Relaxed structures: Ir4CoCu4Al7

Biaxial strain was applied to Ir4CoCu4Al7 in the (100) plane. Positive strain is tensile. Indices refer to the conventional cell of the ordered crystal (Cmm2). The atoms and the rest of the lattice relaxed, so that the only stress is the imposed one.

Ir4CoCu4Al7 (Cmm2), spin-polarized, relaxed in r2SCAN (VASP) (doubtful):
{"group": "Cmm2", "cell": {"a": 5.084, "b": 8.046, "c": 10.356}, "sites": [["Al", "2a", 0, 0, 0.0863], ["Al", "2a", 0, 0, 0.5838], ["Al", "2b", 0, 0.5, 0.914], ["Al", "4c", 0.25, 0.25, 0.2532], ["Al", "4c", 0.25, 0.25, 0.7494], ["Co", "2b", 0, 0.5, 0.4149], ["Cu", "4c", 0.25, 0.25, 0.0004], ["Cu", "4c", 0.25, 0.25, 0.4995], ["Ir", "2a", 0, 0, 0.3377], ["Ir", "2a", 0, 0, 0.8394], ["Ir", "2b", 0, 0.5, 0.1591], ["Ir", "2b", 0, 0.5, 0.6597]]}

Ir4CoCu4Al7 (Cmm2), -0.75% biaxial strain in the (100) plane, spin-polarized, relaxed in LDA (VASP):
{"group": "Cmm2", "cell": {"a": 5.066, "b": 7.864, "c": 10.229}, "sites": [["Al", "2a", 0, 0, 0.088], ["Al", "2a", 0, 0, 0.5851], ["Al", "2b", 0, 0.5, 0.9123], ["Al", "4c", 0.25, 0.25, 0.2561], ["Al", "4c", 0.25, 0.25, 0.7491], ["Co", "2b", 0, 0.5, 0.4098], ["Cu", "4c", 0.25, 0.25, 0.0005], ["Cu", "4c", 0.25, 0.25, 0.4996], ["Ir", "2a", 0, 0, 0.3419], ["Ir", "2a", 0, 0, 0.8405], ["Ir", "2b", 0, 0.5, 0.156], ["Ir", "2b", 0, 0.5, 0.6559]]}

Ir4CoCu4Al7 (Cmm2), -1.5% biaxial strain in the (100) plane, spin-polarized, relaxed in LDA (VASP):
{"group": "Cmm2", "cell": {"a": 5.098, "b": 7.805, "c": 10.151}, "sites": [["Al", "2a", 0, 0, 0.0892], ["Al", "2a", 0, 0, 0.5863], ["Al", "2b", 0, 0.5, 0.9111], ["Al", "4c", 0.25, 0.25, 0.2561], ["Al", "4c", 0.25, 0.25, 0.7491], ["Co", "2b", 0, 0.5, 0.4085], ["Cu", "4c", 0.25, 0.25, 0.0004], ["Cu", "4c", 0.25, 0.25, 0.4998], ["Ir", "2a", 0, 0, 0.3428], ["Ir", "2a", 0, 0, 0.8411], ["Ir", "2b", 0, 0.5, 0.1549], ["Ir", "2b", 0, 0.5, 0.6553]]}

Ir4CoCu4Al7 (Cmm2), -2.25% biaxial strain in the (100) plane, spin-polarized, relaxed in LDA (VASP):
{"group": "Cmm2", "cell": {"a": 5.133, "b": 7.745, "c": 10.074}, "sites": [["Al", "2a", 0, 0, 0.0904], ["Al", "2a", 0, 0, 0.5875], ["Al", "2b", 0, 0.5, 0.9099], ["Al", "4c", 0.25, 0.25, 0.2561], ["Al", "4c", 0.25, 0.25, 0.7492], ["Co", "2b", 0, 0.5, 0.4071], ["Cu", "4c", 0.25, 0.25, 0.0004], ["Cu", "4c", 0.25, 0.25, 0.4999], ["Ir", "2a", 0, 0, 0.3437], ["Ir", "2a", 0, 0, 0.8418], ["Ir", "2b", 0, 0.5, 0.1537], ["Ir", "2b", 0, 0.5, 0.6546]]}

Ir4CoCu4Al7 (Cmm2), -2.25% biaxial strain in the (100) plane, spin-polarized, relaxed in r2SCAN (VASP) (doubtful):
{"group": "Cmm2", "cell": {"a": 5.166, "b": 7.865, "c": 10.123}, "sites": [["Al", "2a", 0, 0, 0.0886], ["Al", "2a", 0, 0, 0.5864], ["Al", "2b", 0, 0.5, 0.9116], ["Al", "4c", 0.25, 0.25, 0.2535], ["Al", "4c", 0.25, 0.25, 0.7494], ["Co", "2b", 0, 0.5, 0.4108], ["Cu", "4c", 0.25, 0.25, 0.0005], ["Cu", "4c", 0.25, 0.25, 0.4999], ["Ir", "2a", 0, 0, 0.3398], ["Ir", "2a", 0, 0, 0.8405], ["Ir", "2b", 0, 0.5, 0.1572], ["Ir", "2b", 0, 0.5, 0.6585]]}

Ir4CoCu4Al7 (Cmm2), -2.25% biaxial strain in the (100) plane, other dimensions held, spin-polarized, relaxed in LDA (VASP):
{"group": "Cmm2", "cell": {"a": 5.037, "b": 7.745, "c": 10.074}, "sites": [["Al", "2a", 0, 0, 0.0893], ["Al", "2a", 0, 0, 0.5866], ["Al", "2b", 0, 0.5, 0.9109], ["Al", "4c", 0.25, 0.25, 0.256], ["Al", "4c", 0.25, 0.25, 0.7492], ["Co", "2b", 0, 0.5, 0.4084], ["Cu", "4c", 0.25, 0.25, 0.0004], ["Cu", "4c", 0.25, 0.25, 0.4998], ["Ir", "2a", 0, 0, 0.343], ["Ir", "2a", 0, 0, 0.8412], ["Ir", "2b", 0, 0.5, 0.1547], ["Ir", "2b", 0, 0.5, 0.6551]]}
